Relaxed structures: NbW3S8

In NbW3S8, one S atom in 32 (site 7 of 8) was replaced by Cl or Bi. All runs used one cell of 48 atoms, in which the atoms and the lattice relaxed.

NbW3S8 (Pm), relaxed in HSE06+D3(BJ):
{"group": "Pm", "cell": {"a": 6.105, "b": 3.167, "c": 10.859, "beta": 104.99}, "sites": [["Nb", "1b", 0.2455, 0.5, 0.2473], ["S", "1a", 0.3831, 0, 0.1176], ["S", "1a", 0.4473, 0, 0.7135], ["S", "1a", 0.8883, 0, 0.6254], ["S", "1a", 0.9358, 0, 0.2067], ["S", "1b", 0.1346, 0.5, 0.8719], ["S", "1b", 0.1995, 0.5, 0.4646], ["S", "1b", 0.638, 0.5, 0.377], ["S", "1b", 0.693, 0.5, 0.9599], ["W", "1a", 0.5025, 0, 0.5042], ["W", "1a", 0.9958, 0, 0.9978], ["W", "1b", 0.7497, 0.5, 0.7513]]}

Cl substituting for S (site 7 of 8) in NbW3S8 (Pm), 1 in 32, relaxed in r2SCAN+D3(BJ):
48
Lattice="-6.3587 6.4306 0.1337 -6.3587 -6.4306 0.1337 3.3133 0 10.5914" pbc="T T T"
S -1.983 -0.001 1.31
S -8.341 -3.215 1.444
S -8.347 -0.009 1.432
S -8.347 3.224 1.432
S -5.327 -3.217 2.299
S -5.331 -0.004 2.302
S -5.331 3.219 2.302
S -11.686 0.001 2.432
Nb -7.097 -4.823 2.794
Nb -7.101 -1.612 2.797
Nb -7.102 1.608 2.774
Nb -7.101 4.827 2.797
S -2.754 -1.605 4.092
S -2.749 1.608 4.095
S -9.112 -1.61 4.226
S -9.11 1.608 4.225
S -6.146 -4.823 5.071
S -6.15 -1.606 5.07
S -6.158 1.608 5.064
S -6.15 4.821 5.07
W -1.529 -3.214 5.4
W -1.522 0 5.399
W -1.522 3.215 5.399
W -7.887 -0.002 5.534
S -3.513 -3.21 6.759
S -3.514 0.014 6.751
S -3.514 3.202 6.751
S -9.872 -0.005 6.893
S -0.542 -0.003 7.591
S -6.901 -3.212 7.725
S -6.912 -0.004 7.732
S -6.912 3.219 7.732
W -2.272 1.608 8.034
W -2.283 -4.823 8.06
W -2.284 -1.596 8.062
W -2.284 4.811 8.062
S -4.262 -4.823 9.406
S -4.27 -1.606 9.411
S -4.224 1.608 9.416
S -4.27 4.821 9.411
S -1.29 -1.614 10.243
Cl -1.226 1.608 10.261
S -7.649 -1.601 10.377
S -7.65 1.608 10.375
W -3.023 -3.215 10.704
W -3.032 -0.026 10.716
W -3.032 3.241 10.716
W -9.382 0 10.837

Cl substituting for S (site 7 of 8) in NbW3S8 (Pm), 1 in 32, relaxed in rVV10:
48
Lattice="-6.4068 6.5219 0.1478 -6.4068 -6.5219 0.1478 3.3177 0 10.7282" pbc="T T T"
S -2.012 -0.001 1.332
S -8.419 -3.26 1.48
S -8.426 -0.01 1.468
S -8.426 3.27 1.468
S -5.361 -3.262 2.347
S -5.364 -0.004 2.349
S -5.364 3.265 2.349
S -11.768 0.001 2.494
Nb -7.155 -4.891 2.845
Nb -7.159 -1.635 2.848
Nb -7.161 1.63 2.825
Nb -7.159 4.896 2.848
S -2.794 -1.627 4.146
S -2.789 1.63 4.148
S -9.201 -1.634 4.294
S -9.198 1.63 4.293
S -6.201 1.63 5.145
S -6.188 -4.891 5.152
S -6.192 -1.629 5.152
S -6.192 4.89 5.152
W -1.55 -3.259 5.474
W -1.543 0 5.473
W -1.543 3.261 5.473
W -7.957 -0.002 5.621
S -3.567 0.014 6.843
S -3.567 3.247 6.843
S -3.565 -3.256 6.852
S -9.971 -0.005 7
S -0.548 -0.003 7.698
S -6.955 -3.258 7.846
S -6.967 -0.004 7.853
S -6.967 3.265 7.853
W -2.305 1.63 8.144
W -2.316 -4.891 8.173
W -2.318 -1.618 8.176
W -2.318 4.879 8.176
S -4.326 -4.891 9.538
S -4.335 -1.629 9.542
S -4.285 1.63 9.549
S -4.335 4.89 9.542
S -1.308 -1.637 10.389
Cl -1.237 1.63 10.408
S -7.715 -1.624 10.537
S -7.715 1.63 10.535
W -3.068 -3.261 10.857
W -3.078 -0.029 10.87
W -3.078 3.29 10.87
W -9.474 0 11.004

Cl substituting for S (site 7 of 8) in NbW3S8 (Pm), 1 in 32, relaxed in HSE06+D3(BJ):
48
Lattice="-6.1189 6.3321 0.1698 -6.1189 -6.3321 0.1698 3.124 0 10.393" pbc="T T T"
S -1.972 -0.002 1.292
S -8.09 -3.164 1.462
S -8.097 -0.008 1.452
S -8.097 3.174 1.452
S -5.081 -3.166 2.313
S -5.086 -0.003 2.315
S -5.086 3.169 2.315
S -11.2 0 2.482
Nb -6.842 -4.749 2.788
Nb -6.849 -1.588 2.797
Nb -6.848 1.583 2.768
Nb -6.849 4.754 2.797
S -2.729 -1.581 4.018
S -2.723 1.583 4.023
S -8.848 -1.585 4.188
S -8.844 1.583 4.191
S -5.886 -4.749 5.034
S -5.886 -1.581 5.031
S -5.897 1.583 5.028
S -5.886 4.747 5.031
W -1.502 -3.166 5.318
W -1.496 0 5.316
W -1.496 3.166 5.316
W -7.621 0 5.487
S -3.479 -3.162 6.649
S -3.481 0.011 6.641
S -3.481 3.155 6.641
S -9.598 -0.004 6.819
S -0.51 -0.003 7.481
S -6.629 -3.163 7.651
S -6.637 -0.004 7.658
S -6.637 3.17 7.658
W -2.244 -4.749 7.937
W -2.247 -1.573 7.939
W -2.239 1.583 7.915
W -2.247 4.739 7.939
S -4.214 -4.749 9.26
S -4.225 -1.582 9.263
S -4.191 1.583 9.266
S -4.225 4.748 9.263
S -1.245 -1.588 10.095
Cl -1.201 1.583 10.108
S -7.364 -1.578 10.265
S -7.364 1.583 10.264
W -2.973 -3.165 10.543
W -2.985 -0.021 10.553
W -2.985 3.187 10.553
W -9.092 -0.001 10.713

Bi substituting for S (site 7 of 8) in NbW3S8 (Pm), 1 in 32, relaxed in r2SCAN+D3(BJ):
48
Lattice="-6.469 6.4346 0.0777 -6.469 -6.4346 0.0777 3.4635 0 10.6032" pbc="T T T"
S -1.948 -0.01 1.348
S -8.417 -3.208 1.425
S -8.492 -0.018 1.378
S -8.492 3.235 1.378
S -5.409 -3.208 2.231
S -5.424 0.044 2.163
S -5.424 3.173 2.163
S -11.878 -0.01 2.309
Nb -7.172 -1.587 2.73
Nb -7.213 1.609 2.683
Nb -7.172 4.804 2.73
Nb -7.168 -4.826 2.753
S -2.725 -1.602 4.072
S -9.199 1.609 4.144
S -2.725 1.609 4.082
S -9.194 -1.615 4.15
S -6.222 -4.826 5.024
S -6.225 -1.608 5.009
S -6.234 1.609 4.965
S -6.225 4.825 5.009
W -1.497 -3.212 5.371
W -7.966 -0.005 5.448
W -1.495 0.007 5.386
W -1.495 3.211 5.386
S -3.495 -3.224 6.704
S -3.515 0.014 6.708
S -3.515 3.203 6.708
S -9.964 0.006 6.782
S -6.994 -0.015 7.642
S -0.573 0.019 7.618
S -6.994 3.232 7.642
S -7.042 -3.236 7.696
W -2.287 -1.605 8.022
W -2.287 4.823 8.022
W -8.715 1.609 8.084
W -2.352 1.609 8.076
S -4.29 -1.645 9.347
S -4.29 4.862 9.347
S -4.216 -4.826 9.351
S -4.329 1.609 9.36
S -1.286 -1.599 10.179
S -7.755 -1.618 10.256
S -7.716 1.609 10.266
Bi -0.625 1.609 10.501
W -3.067 -0.019 10.586
W -3.067 3.236 10.586
W -2.987 -3.226 10.654
W -9.456 0.009 10.732

Bi substituting for S (site 7 of 8) in NbW3S8 (Pm), 1 in 32, relaxed in rVV10:
48
Lattice="-6.5315 6.5229 0.0959 -6.5315 -6.5229 0.0959 3.4688 0 10.7425" pbc="T T T"
S -8.591 -0.021 1.419
S -1.971 -0.01 1.368
S -8.591 3.282 1.419
S -8.502 -3.251 1.464
S -5.485 0.044 2.225
S -5.485 3.218 2.225
S -5.455 -3.25 2.287
S -11.986 -0.011 2.383
Nb -7.293 1.631 2.739
Nb -7.239 -4.892 2.813
Nb -7.248 -1.611 2.793
Nb -7.248 4.872 2.793
S -2.774 -1.628 4.128
S -2.771 1.631 4.131
S -9.305 -1.633 4.224
S -9.309 1.631 4.225
S -6.285 -4.892 5.115
S -6.288 -1.63 5.101
S -6.3 1.631 5.056
S -6.288 4.892 5.101
W -1.525 -3.256 5.452
W -8.056 -0.006 5.548
W -1.525 0.005 5.459
W -1.525 3.256 5.459
S -3.554 -3.268 6.806
S -3.581 0.008 6.796
S -3.581 3.253 6.796
S -10.085 0.007 6.901
S -0.591 0.02 7.722
S -7.122 -3.282 7.818
S -7.069 -0.02 7.775
S -7.069 3.281 7.775
W -2.331 -1.623 8.141
W -2.331 4.884 8.141
W -8.811 1.631 8.221
W -2.401 1.631 8.179
S -4.278 -4.892 9.486
S -4.364 -1.665 9.486
S -4.413 1.631 9.488
S -4.364 4.927 9.486
S -1.318 -1.61 10.333
S -7.85 -1.651 10.429
S -7.799 1.631 10.439
Bi -0.644 1.631 10.63
W -3.036 -3.269 10.815
W -3.134 -0.005 10.751
W -3.134 3.266 10.751
W -9.568 0.007 10.911

Bi substituting for S (site 7 of 8) in NbW3S8 (Pm), 1 in 32, relaxed in HSE06+D3(BJ) (doubtful: this method may have relaxed the cell to another structure than the given one):
48
Lattice="-6.2753 6.3022 0.0999 -6.2753 -6.3022 0.0999 3.3208 0 10.3874" pbc="T T T"
Bi -3.843 1.576 0.121
S -1.911 -0.033 1.324
S -8.187 -3.118 1.424
S -8.319 -0.026 1.373
S -8.319 3.177 1.373
S -5.181 -3.133 2.232
S -5.22 0.075 2.151
S -5.22 3.076 2.151
S -11.457 -0.018 2.332
Nb -6.939 -4.727 2.739
Nb -6.951 -1.546 2.721
Nb -7.02 1.576 2.662
Nb -6.951 4.697 2.721
S -2.703 -1.567 3.975
S -2.699 1.576 3.972
S -8.978 -1.584 4.075
S -8.998 1.576 4.087
S -6.012 1.576 4.901
S -5.984 -4.727 4.962
S -5.992 -1.577 4.953
S -5.992 4.728 4.953
W -1.468 -3.143 5.266
W -1.463 0.011 5.279
W -1.463 3.141 5.279
W -7.743 -0.008 5.366
S -3.501 0.014 6.541
S -3.501 3.137 6.541
S -3.462 -3.157 6.57
S -9.737 0.006 6.67
S -6.765 -0.029 7.533
S -0.538 0.041 7.491
S -6.765 3.18 7.533
S -6.813 -3.192 7.591
W -2.256 -1.548 7.864
W -2.343 1.576 7.893
W -2.256 4.699 7.864
W -8.475 1.576 7.963
S -4.355 1.576 9.132
S -4.158 -4.727 9.185
S -4.254 -1.603 9.171
S -4.254 4.754 9.171
S -1.253 -1.502 9.995
S -7.529 -1.649 10.095
S -7.457 1.576 10.115
W -3.078 0.041 10.393
W -3.078 3.11 10.393
W -2.914 -3.144 10.463
W -9.189 -0.007 10.563
